Relaxed structures: SrCuO2

In SrCuO2, one O atom in 16 was replaced by N or F. All runs used one cell of 32 atoms, in which the atoms and the lattice relaxed.

SrCuO2 (P4/mmm), relaxed in r2SCAN+rVV10:
{"group": "P4/mmm", "cell": {"a": 3.895, "c": 3.425}, "sites": [["Cu", "1d", 0.5, 0.5, 0.5], ["O", "2e", 0, 0.5, 0.5], ["Sr", "1a", 0, 0, 0]]}

N substituting for O in SrCuO2 (P4/mmm), 1 in 16, relaxed in r2SCAN:
{"group": "Immm", "cell": {"a": 7.759, "b": 7.85, "c": 13.888}, "sites": [["Cu", "4e", 0.2433, 0, 0], ["Cu", "4f", 0.25, 0, 0.5], ["Cu", "8m", 0.2492, 0, 0.25], ["N", "2a", 0, 0, 0], ["O", "2b", 0, 0.5, 0.5], ["O", "2c", 0, 0, 0.5], ["O", "2d", 0, 0.5, 0], ["O", "4i", 0, 0, 0.253], ["O", "4j", 0, 0.5, 0.2511], ["O", "8k", 0.25, 0.25, 0.25], ["O", "8n", 0.2489, 0.2514, 0], ["Sr", "8l", 0, 0.2516, 0.3757], ["Sr", "8l", 0, 0.2525, 0.127]]}

N substituting for O in SrCuO2 (P4/mmm), 1 in 16, relaxed in PBEsol:
{"group": "Immm", "cell": {"a": 7.71, "b": 7.819, "c": 13.791}, "sites": [["Cu", "4e", 0.2498, 0, 0], ["Cu", "4f", 0.2428, 0.5, 0], ["Cu", "8m", 0.2492, 0.5, 0.2498], ["N", "2d", 0, 0.5, 0], ["O", "2a", 0, 0, 0], ["O", "2b", 0, 0.5, 0.5], ["O", "2c", 0, 0, 0.5], ["O", "4i", 0, 0, 0.251], ["O", "4j", 0, 0.5, 0.2526], ["O", "8k", 0.25, 0.25, 0.25], ["O", "8n", 0.249, 0.2484, 0], ["Sr", "8l", 0, 0.2469, 0.1272], ["Sr", "8l", 0, 0.2489, 0.3757]]}

N substituting for O in SrCuO2 (P4/mmm), 1 in 16, relaxed in r2SCAN+rVV10:
{"group": "Immm", "cell": {"a": 7.738, "b": 7.826, "c": 13.794}, "sites": [["Cu", "4e", 0.2499, 0.5, 0.5], ["Cu", "4f", 0.2434, 0.5, 0], ["Cu", "8m", 0.2492, 0.5, 0.25], ["N", "2d", 0, 0.5, 0], ["O", "2a", 0, 0, 0], ["O", "2b", 0, 0.5, 0.5], ["O", "2c", 0, 0, 0.5], ["O", "4i", 0, 0, 0.2511], ["O", "4j", 0, 0.5, 0.2529], ["O", "8k", 0.25, 0.25, 0.25], ["O", "8n", 0.249, 0.2486, 0], ["Sr", "8l", 0, 0.2475, 0.1269], ["Sr", "8l", 0, 0.2485, 0.3757]]}

F substituting for O in SrCuO2 (P4/mmm), 1 in 16, relaxed in r2SCAN:
{"group": "Immm", "cell": {"a": 7.805, "b": 7.919, "c": 13.733}, "sites": [["Cu", "4g", 0, 0.2487, 0], ["Cu", "4h", 0, 0.2375, 0.5], ["Cu", "8l", 0, 0.2503, 0.2522], ["F", "2b", 0, 0.5, 0.5], ["O", "2a", 0, 0, 0], ["O", "2c", 0, 0, 0.5], ["O", "2d", 0, 0.5, 0], ["O", "4i", 0, 0, 0.2507], ["O", "4j", 0, 0.5, 0.2544], ["O", "8k", 0.25, 0.25, 0.25], ["O", "8n", 0.2471, 0.2535, 0.5], ["Sr", "8m", 0.2441, 0, 0.1276], ["Sr", "8m", 0.2468, 0.5, 0.1257]]}

F substituting for O in SrCuO2 (P4/mmm), 1 in 16, relaxed in PBEsol:
{"group": "Immm", "cell": {"a": 7.76, "b": 7.876, "c": 13.646}, "sites": [["Cu", "4g", 0, 0.249, 0], ["Cu", "4h", 0, 0.2376, 0.5], ["Cu", "8l", 0, 0.2504, 0.2523], ["F", "2b", 0, 0.5, 0.5], ["O", "2a", 0, 0, 0], ["O", "2c", 0, 0, 0.5], ["O", "2d", 0, 0.5, 0], ["O", "4i", 0, 0, 0.2507], ["O", "4j", 0, 0.5, 0.2543], ["O", "8k", 0.25, 0.25, 0.25], ["O", "8n", 0.2474, 0.254, 0.5], ["Sr", "8m", 0.2437, 0, 0.1277], ["Sr", "8m", 0.2468, 0.5, 0.1257]]}

F substituting for O in SrCuO2 (P4/mmm), 1 in 16, relaxed in r2SCAN+rVV10:
{"group": "Immm", "cell": {"a": 7.784, "b": 7.894, "c": 13.638}, "sites": [["Cu", "4g", 0, 0.2622, 0], ["Cu", "4h", 0, 0.2513, 0.5], ["Cu", "8l", 0, 0.2497, 0.2478], ["F", "2a", 0, 0, 0], ["O", "2b", 0, 0.5, 0.5], ["O", "2c", 0, 0, 0.5], ["O", "2d", 0, 0.5, 0], ["O", "4i", 0, 0, 0.2455], ["O", "4j", 0, 0.5, 0.2493], ["O", "8k", 0.25, 0.25, 0.25], ["O", "8n", 0.2472, 0.2464, 0], ["Sr", "8m", 0.2442, 0.5, 0.3725], ["Sr", "8m", 0.2468, 0, 0.3744]]}
